Relaxed structures: KLaBi

Superlattices of KLaBi and KLaSb were built with (001) interfaces. Each has n planes of Bi and then n of Sb, and n was varied. Indices refer to the conventional cell of the ordered crystal (Imm2). On the tetragonal axes of the simpler crystal in which K and La aren't told apart, (001) is of the type {001}. Each stands free: its atoms and lattice relaxed, so the two kinds of layer share one in-plane lattice. The two pure crystals are given unstrained, in the same structure.

KLaBi (Imm2), relaxed in PBEsol (VASP):
{"group": "Imm2", "cell": {"a": 4.734, "b": 5.187, "c": 17.773}, "sites": [["Bi", "2b", 0, 0.5, 0.1347], ["Bi", "2b", 0, 0.5, 0.8658], ["K", "2a", 0, 0, 0.0028], ["K", "2b", 0, 0.5, 0.6757], ["La", "2a", 0, 0, 0.5029], ["La", "2b", 0, 0.5, 0.3181]]}
